Relaxed structures: Sc3GaO6

Biaxial strain was applied to Sc3GaO6 in the (11-20) plane. Positive strain is tensile. The atoms and the rest of the lattice relaxed, so that the only stress is the imposed one.

Sc3GaO6 (R3), -3% biaxial strain in the (11-20) plane, relaxed in r2SCAN (VASP):
10
Lattice="-3.9472 2.7142 2.7161 -0.439 5.4015 0.0199 -3.9366 2.6954 -2.6816" pbc="T T T"
O -4.979 6.211 -1.749
O -2.259 5.4 -1.119
O -4.768 3.468 -0.805
Sc -1.206 1.532 0.016
Sc -2.971 3.886 0.038
Ga -5.393 6.976 0.021
Sc -7.136 9.312 0.036
O -3.639 7.239 0.771
O -5.95 5.472 1.105
O -3.314 4.561 1.959

Sc3GaO6 (R3), -3% biaxial strain in the (11-20) plane, relaxed in PBEsol (VASP):
10
Lattice="-3.9278 2.6972 2.7099 -0.4313 5.375 0.0206 -3.9167 2.6778 -2.6739" pbc="T T T"
O -4.95 6.172 -1.751
O -2.249 5.373 -1.115
O -4.744 3.451 -0.802
Sc -1.197 1.519 0.017
Sc -2.958 3.869 0.04
Ga -5.356 6.927 0.022
Sc -7.095 9.261 0.037
O -3.609 7.203 0.773
O -5.923 5.434 1.111
O -3.297 4.539 1.951

Sc3GaO6 (R3), -1.5% biaxial strain in the (11-20) plane, relaxed in r2SCAN (VASP):
10
Lattice="-4.0055 2.7516 2.6741 -0.4458 5.485 0.0105 -4.0002 2.7417 -2.6561" pbc="T T T"
O -5.061 6.307 -1.745
O -2.294 5.483 -1.102
O -4.842 3.519 -0.801
Sc -1.22 1.567 0.008
Sc -3.013 3.928 0.019
Ga -5.472 7.093 0.011
Sc -7.248 9.437 0.019
O -3.694 7.36 0.75
O -6.045 5.556 1.061
O -3.368 4.641 1.924

Sc3GaO6 (R3), -1.5% biaxial strain in the (11-20) plane, relaxed in PBEsol (VASP):
10
Lattice="-3.9857 2.7341 2.6667 -0.4379 5.4581 0.0109 -3.9801 2.724 -2.6478" pbc="T T T"
O -5.032 6.268 -1.747
O -2.283 5.456 -1.097
O -4.818 3.502 -0.798
Sc -1.211 1.555 0.009
Sc -3 3.911 0.02
Ga -5.436 7.045 0.011
Sc -7.208 9.385 0.02
O -3.663 7.323 0.751
O -6.016 5.517 1.065
O -3.351 4.618 1.915

Sc3GaO6 (R3), +1.5% biaxial strain in the (11-20) plane, relaxed in r2SCAN (VASP):
10
Lattice="-4.1218 2.8252 2.5864 -0.4594 5.6521 -0.0115 -4.1278 2.8355 -2.6069" pbc="T T T"
O -5.225 6.507 -1.74
O -2.36 5.644 -1.075
O -4.989 3.625 -0.798
Sc -1.245 1.636 -0.009
Sc -3.101 4.013 -0.02
Ga -5.627 7.329 -0.011
Sc -7.477 9.689 -0.022
O -3.803 7.598 0.7
O -6.235 5.721 0.97
O -3.483 4.8 1.846

Sc3GaO6 (R3), +1.5% biaxial strain in the (11-20) plane, relaxed in PBEsol (VASP):
10
Lattice="-4.1012 2.8067 2.5763 -0.4513 5.6244 -0.0122 -4.1073 2.8176 -2.5975" pbc="T T T"
O -5.196 6.466 -1.743
O -2.348 5.616 -1.069
O -4.964 3.608 -0.794
Sc -1.236 1.625 -0.01
Sc -3.088 3.995 -0.021
Ga -5.59 7.281 -0.012
Sc -7.436 9.635 -0.023
O -3.77 7.56 0.699
O -6.205 5.681 0.971
O -3.466 4.776 1.835

Sc3GaO6 (R3), +3% biaxial strain in the (11-20) plane, relaxed in r2SCAN (VASP):
10
Lattice="-4.1795 2.861 2.54 -0.4662 5.7356 -0.0252 -4.192 2.8833 -2.5838" pbc="T T T"
O -5.307 6.61 -1.74
O -2.391 5.722 -1.067
O -5.062 3.681 -0.8
Sc -1.256 1.671 -0.02
Sc -3.147 4.056 -0.041
Ga -5.699 7.446 -0.023
Sc -7.593 9.814 -0.049
O -3.857 7.715 0.671
O -6.33 5.803 0.924
O -3.547 4.88 1.801

Sc3GaO6 (R3), +3% biaxial strain in the (11-20) plane, relaxed in PBEsol (VASP):
10
Lattice="-4.1586 2.8425 2.529 -0.458 5.7075 -0.0256 -4.1712 2.865 -2.5736" pbc="T T T"
O -5.277 6.569 -1.742
O -2.379 5.694 -1.059
O -5.036 3.664 -0.795
Sc -1.248 1.66 -0.021
Sc -3.134 4.036 -0.043
Ga -5.662 7.399 -0.025
Sc -7.552 9.76 -0.049
O -3.823 7.677 0.67
O -6.3 5.761 0.923
O -3.528 4.855 1.792

Sc3GaO6 (R3), +3% biaxial strain in the (11-20) plane, other dimensions held, relaxed in r2SCAN (VASP):
10
Lattice="-4.1857 2.8722 2.6312 -0.4662 5.7356 0 -4.1857 2.8722 -2.6312" pbc="T T T"
O -5.301 6.605 -1.744
O -2.396 5.728 -1.076
O -5.063 3.684 -0.796
Sc -1.261 1.657 -0.007
Sc -3.141 4.065 -0.007
Ga -5.703 7.432 0.009
Sc -7.579 9.819 0.004
O -3.861 7.718 0.735
O -6.337 5.811 1.006
O -3.546 4.881 1.876

Sc3GaO6 (R3), +3% biaxial strain in the (11-20) plane, other dimensions held, relaxed in PBEsol (VASP):
10
Lattice="-4.1649 2.8537 2.6223 -0.458 5.7075 0 -4.1649 2.8537 -2.6223" pbc="T T T"
O -5.27 6.564 -1.748
O -2.385 5.699 -1.069
O -5.037 3.667 -0.791
Sc -1.252 1.647 -0.008
Sc -3.127 4.047 -0.007
Ga -5.666 7.383 0.01
Sc -7.536 9.763 0.004
O -3.827 7.679 0.735
O -6.308 5.768 1.008
O -3.529 4.856 1.866
